Relaxed structures: Al5Si

In Al5Si, every Si atom was replaced by Ga or Ge. Each began in the structure of Al5Si, and the atoms and the lattice relaxed within its symmetry.

Al5Si (Cmmm), relaxed in r2SCAN (VASP):
{"group": "Cmmm", "cell": {"a": 3.999, "b": 11.621, "c": 3.989}, "sites": [["Al", "2a", 0, 0, 0], ["Al", "4i", 0, 0.3344, 0], ["Al", "4j", 0, 0.1654, 0.5], ["Si", "2c", 0, 0.5, 0.5]]}

Al5Si (Cmmm), relaxed in PBEsol (VASP):
{"group": "Cmmm", "cell": {"a": 4.047, "b": 11.708, "c": 3.995}, "sites": [["Al", "2a", 0, 0, 0], ["Al", "4i", 0, 0.335, 0], ["Al", "4j", 0, 0.1652, 0.5], ["Si", "2c", 0, 0.5, 0.5]]}

Al5Si (Cmmm), relaxed in OFR2 (VASP):
{"group": "Cmmm", "cell": {"a": 4.022, "b": 11.692, "c": 3.955}, "sites": [["Al", "2a", 0, 0, 0], ["Al", "4i", 0, 0.3346, 0], ["Al", "4j", 0, 0.1657, 0.5], ["Si", "2c", 0, 0.5, 0.5]]}

Al5Ga (Cmmm), relaxed in r2SCAN (VASP):
{"group": "Cmmm", "cell": {"a": 4.059, "b": 12.047, "c": 3.931}, "sites": [["Al", "2a", 0, 0, 0], ["Al", "4i", 0, 0.3323, 0], ["Al", "4j", 0, 0.1682, 0.5], ["Ga", "2c", 0, 0.5, 0.5]]}

Al5Ga (Cmmm), relaxed in PBEsol (VASP):
{"group": "Cmmm", "cell": {"a": 4.099, "b": 12.101, "c": 3.949}, "sites": [["Al", "2a", 0, 0, 0], ["Al", "4i", 0, 0.3328, 0], ["Al", "4j", 0, 0.1679, 0.5], ["Ga", "2c", 0, 0.5, 0.5]]}

Al5Ga (Cmmm), relaxed in OFR2 (VASP):
{"group": "Cmmm", "cell": {"a": 4.056, "b": 12.047, "c": 3.928}, "sites": [["Al", "2a", 0, 0, 0], ["Al", "4i", 0, 0.3325, 0], ["Al", "4j", 0, 0.1684, 0.5], ["Ga", "2c", 0, 0.5, 0.5]]}

Al5Ge (Cmmm), relaxed in PBEsol (VASP):
{"group": "Cmmm", "cell": {"a": 4.109, "b": 12.092, "c": 3.983}, "sites": [["Al", "2a", 0, 0, 0], ["Al", "4i", 0, 0.3319, 0], ["Al", "4j", 0, 0.1691, 0.5], ["Ge", "2c", 0, 0.5, 0.5]]}

Al5Ge (Cmmm), relaxed in OFR2 (VASP):
{"group": "Cmmm", "cell": {"a": 4.09, "b": 12.159, "c": 3.911}, "sites": [["Al", "2a", 0, 0, 0], ["Al", "4i", 0, 0.3312, 0], ["Al", "4j", 0, 0.1699, 0.5], ["Ge", "2c", 0, 0.5, 0.5]]}

Al5Ga (Cmmm), held on the lattice of Al5Si, relaxed in r2SCAN (VASP):
{"group": "Cmmm", "cell": {"a": 3.999, "b": 11.621, "c": 3.989}, "sites": [["Al", "2a", 0, 0, 0], ["Al", "4i", 0, 0.3322, 0], ["Al", "4j", 0, 0.1677, 0.5], ["Ga", "2c", 0, 0.5, 0.5]]}

Al5Ga (Cmmm), held on the lattice of Al5Si, relaxed in PBEsol (VASP):
{"group": "Cmmm", "cell": {"a": 4.047, "b": 11.708, "c": 3.995}, "sites": [["Al", "2a", 0, 0, 0], ["Al", "4i", 0, 0.3326, 0], ["Al", "4j", 0, 0.1675, 0.5], ["Ga", "2c", 0, 0.5, 0.5]]}

Al5Ga (Cmmm), held on the lattice of Al5Si, relaxed in OFR2 (VASP):
{"group": "Cmmm", "cell": {"a": 4.024, "b": 11.69, "c": 3.955}, "sites": [["Al", "2a", 0, 0, 0], ["Al", "4i", 0, 0.3325, 0], ["Al", "4j", 0, 0.1678, 0.5], ["Ga", "2c", 0, 0.5, 0.5]]}
